Crystal record: Zr2Bi (I4/mmm)

This crystal was built from Ti2Bi (I4/mmm) by replacing Ti by Zr.

Our DFT code relaxed the cell in r2SCAN, with our DFT code's soft PAW datasets, plane waves to 500 eV, Gaussian smearing of 0.1 eV. A copy was also relaxed with the hybrid HSE06 (our DFT code), PBEsol (our DFT code) and the machine-learned potential PET-MAD-S 1.6.

Computing times, on virtual CPUs of a shared AMD EPYC server
Method | k-points | One run
r2SCAN (our DFT code) | 10×10×10 | 64 s on 1 CPU
r2SCAN (VASP) | 10×10×10 | not given
PBEsol (our DFT code) | 10×10×10 | 46 s on 1 CPU
r2SCAN+rVV10 (VASP) | 10×10×10 | not given
rMS-RPBEl (VASP) | 10×10×10 | not given
HSE06 (our DFT code) | 8×8×8 | 39 s on 8 CPUs
PET-MAD-S 1.6 | n/a | under 1 s on 1 CPU
One run is the wall time to compute the 6-atom cell from scratch, at fixed geometry with those k-points, plus any analysis of its bands, orbitals and charges, which differs between methods.

HSE06 tends to make a metal's bands too wide and its moments too large, so a GGA is often nearer to measurement. The density of states is a broadened average over interpolated bands, and can be 20% or more from the value at the Fermi level itself.

data_Zr2Bi
_symmetry_space_group_name_H-M 'I4/mmm'
_symmetry_Int_Tables_number 139
_cell_length_a 4.209
_cell_length_b 4.209
_cell_length_c 16.169
_cell_angle_alpha 90
_cell_angle_beta 90
_cell_angle_gamma 90
loop_
_atom_site_label
_atom_site_fract_x
_atom_site_fract_y
_atom_site_fract_z
Zr1 0 0.5 0
Zr2 0 0 0.1749
Bi1 0 0 0.3603

At 0 K, r2SCAN finds no imaginary vibration at the zone centre, though PBEsol finds almost no stiffness against one strain.

Property | r2SCAN | HSE06 | PBEsol | PET-MAD-S 1.6
Formation energy (eV/atom) | −0.424 | −0.453 | −0.405 | −0.417
Volume per atom (Å³) | 23.87 | 23.53 | 23.11 | 24.04
Bulk modulus (GPa) | n/a | n/a | n/a | 89
Density of states at E_F (states/eV per atom) | 0.71 | 0.54 | 0.81 | n/a
Highest phonon at Γ (cm⁻¹) | 249 | 264 | 245 | 225

It has no band gap in r2SCAN, and the states at the Fermi level are mainly Zr d. It has none in HSE06 either.